Relaxed structures: FePt2Ni4

In FePt2Ni4, every Pt atom was replaced by Mn or Au. Each began in the structure of FePt2Ni4, and the atoms and the lattice relaxed within its symmetry.

FeMn2Ni4 (R-3m), held on the lattice of FePt2Ni4, spin-polarized, relaxed in PBE:
{"group": "R-3m", "cell": {"a": 2.653, "c": 43.941}, "sites": [["Fe", "3b", 0, 0, 0.5], ["Mn", "6c", 0, 0, 0.2165], ["Ni", "6c", 0, 0, 0.0698], ["Ni", "6c", 0, 0, 0.3562]]}
